Relaxed structures: Fe6CoPtNi4

One point defect at a time was put into Fe6CoPtNi4: Pt-on-Ni antisite (site 1 of 4); Pt-on-Ni antisite (site 3 of 4). The perfect cell has 36 atoms. Its lattice was held, and the atoms relaxed.

A neutral Pt-on-Ni antisite (site 1 of 4) in Fe6CoPtNi4 (Cm), 36-atom cell, spin-polarized, relaxed in r2SCAN:
36
Lattice="5.4119 -5.4701 0.0018 -5.4119 -5.4701 -0.0018 3.6055 0 -7.1055" pbc="T T T"
Fe 0.034 -7.29 -7.073
Fe -1.727 -5.47 -7.087
Fe 1.753 -5.47 -7.081
Fe 5.395 -5.47 -7.099
Fe 0.034 -3.65 -7.073
Fe 3.609 -7.283 -7.035
Fe 3.609 -3.657 -7.035
Ni 3.627 -9.093 -5.339
Ni 1.804 -7.283 -5.339
Ni 5.389 -7.316 -5.312
Ni 0.009 -5.47 -5.314
Ni 3.596 -5.47 -5.333
Pt 7.215 -5.47 -5.331
Ni 1.804 -3.657 -5.339
Ni 5.389 -3.624 -5.312
Ni 3.627 -1.847 -5.339
Fe 0.004 -7.285 -3.624
Fe 3.566 -7.289 -3.58
Fe -1.798 -5.47 -3.559
Fe 1.839 -5.47 -3.584
Fe 5.35 -5.47 -3.574
Fe 0.004 -3.655 -3.624
Fe 3.566 -3.651 -3.58
Fe 1.846 -9.06 -3.55
Fe 1.846 -1.88 -3.55
Pt -0.018 -9.103 -1.776
Ni -1.829 -7.289 -1.779
Co 1.849 -7.288 -1.774
Co -3.556 -5.47 -1.797
Pt -0.019 -5.47 -1.777
Ni 3.577 -5.47 -1.759
Ni -1.829 -3.651 -1.779
Co 1.849 -3.653 -1.774
Pt -0.018 -1.837 -1.776
Fe 3.552 -7.342 -0.006
Fe 3.552 -3.598 -0.006

A neutral Pt-on-Ni antisite (site 1 of 4) in Fe6CoPtNi4 (Cm), 36-atom cell, spin-polarized, relaxed in PBEsol:
36
Lattice="5.325 -5.3369 0.0002 -5.325 -5.3369 -0.0002 3.5498 0 -7.1219" pbc="T T T"
Fe 0.033 -7.113 -7.089
Fe 3.553 -7.108 -7.053
Fe -1.705 -5.337 -7.099
Fe 1.735 -5.337 -7.089
Fe 5.315 -5.337 -7.118
Fe 0.033 -3.561 -7.089
Fe 3.553 -3.566 -7.053
Ni 3.572 -8.871 -5.347
Ni 1.776 -7.109 -5.348
Ni 5.302 -7.139 -5.332
Ni 0.008 -5.337 -5.334
Ni 3.542 -5.337 -5.343
Pt 7.101 -5.337 -5.349
Ni 1.776 -3.565 -5.348
Ni 5.302 -3.535 -5.332
Ni 3.572 -1.802 -5.347
Fe 1.816 -8.847 -3.56
Fe 0.004 -7.108 -3.63
Fe 3.513 -7.112 -3.59
Fe -1.774 -5.337 -3.565
Fe 1.811 -5.337 -3.596
Fe 5.273 -5.337 -3.586
Fe 0.004 -3.566 -3.63
Fe 3.513 -3.561 -3.59
Fe 1.816 -1.827 -3.56
Pt -0.007 -8.881 -1.78
Ni -1.82 -7.11 -1.778
Co 1.825 -7.113 -1.779
Co -3.499 -5.337 -1.789
Pt -0.006 -5.337 -1.782
Ni 3.504 -5.337 -1.771
Ni -1.82 -3.564 -1.778
Co 1.825 -3.561 -1.779
Pt -0.007 -1.792 -1.78
Fe 3.502 -7.161 -0.004
Fe 3.502 -3.513 -0.004

A neutral Pt-on-Ni antisite (site 3 of 4) in Fe6CoPtNi4 (Cm), 36-atom cell, spin-polarized, relaxed in r2SCAN:
36
Lattice="5.4119 -5.4701 0.0018 -5.4119 -5.4701 -0.0018 3.6055 0 -7.1055" pbc="T T T"
Fe 0.022 -7.293 -7.063
Fe 3.608 -7.344 -7.074
Fe 7.183 -7.29 -7.078
Fe 1.693 -5.47 -7.099
Fe 0.022 -3.647 -7.063
Fe 3.608 -3.596 -7.074
Fe 7.183 -3.65 -7.078
Fe -1.783 -5.47 -7.048
Ni 7.232 -5.47 -5.355
Ni 3.608 -9.123 -5.333
Ni 1.78 -7.315 -5.333
Ni 5.434 -7.315 -5.319
Ni -0.014 -5.47 -5.305
Pt 3.609 -5.47 -5.33
Ni 1.78 -3.625 -5.333
Ni 5.434 -3.625 -5.319
Ni 3.608 -1.817 -5.333
Fe 1.842 -9.118 -3.599
Fe -0.007 -7.285 -3.614
Fe -1.855 -5.47 -3.579
Fe 5.501 -5.47 -3.599
Fe -0.007 -3.655 -3.614
Fe 1.842 -1.822 -3.599
Fe 3.556 -7.343 -3.541
Fe 1.786 -5.47 -3.536
Fe 3.556 -3.598 -3.541
Pt -0.009 -9.123 -1.79
Ni -1.839 -7.294 -1.767
Co 1.847 -7.298 -1.773
Co -3.555 -5.47 -1.78
Pt -0.041 -5.47 -1.752
Ni 3.595 -5.47 -1.796
Ni -1.839 -3.646 -1.767
Co 1.847 -3.642 -1.773
Pt -0.009 -1.817 -1.79
Fe 1.89 -5.47 -0.022

A neutral Pt-on-Ni antisite (site 3 of 4) in Fe6CoPtNi4 (Cm), 36-atom cell, spin-polarized, relaxed in PBEsol:
36
Lattice="5.325 -5.3369 0.0002 -5.325 -5.3369 -0.0002 3.5498 0 -7.1219" pbc="T T T"
Fe 3.555 -7.16 -7.09
Fe 0.026 -7.117 -7.084
Fe 7.069 -7.114 -7.093
Fe -1.761 -5.337 -7.057
Fe 1.686 -5.337 -7.114
Fe 0.026 -3.557 -7.084
Fe 7.069 -3.559 -7.093
Fe 3.555 -3.513 -7.09
Ni 7.111 -5.337 -5.359
Ni 3.55 -8.9 -5.343
Ni 1.753 -7.139 -5.345
Ni 5.35 -7.138 -5.336
Ni -0.007 -5.337 -5.328
Pt 3.551 -5.337 -5.341
Ni 1.753 -3.535 -5.345
Ni 5.35 -3.536 -5.336
Ni 3.55 -1.774 -5.343
Fe 1.812 -8.898 -3.601
Fe 3.505 -7.159 -3.553
Fe -0.003 -7.112 -3.623
Fe -1.817 -5.337 -3.594
Fe 1.768 -5.337 -3.551
Fe 5.397 -5.337 -3.606
Fe -0.003 -3.562 -3.623
Fe 3.505 -3.515 -3.553
Fe 1.812 -1.775 -3.601
Pt 0 -8.899 -1.788
Ni -1.826 -7.117 -1.774
Co 1.823 -7.119 -1.778
Co -3.497 -5.337 -1.781
Pt -0.023 -5.337 -1.769
Ni 3.514 -5.337 -1.79
Ni -1.826 -3.556 -1.774
Co 1.823 -3.555 -1.778
Pt 0 -1.774 -1.788
Fe 1.848 -5.337 -0.014
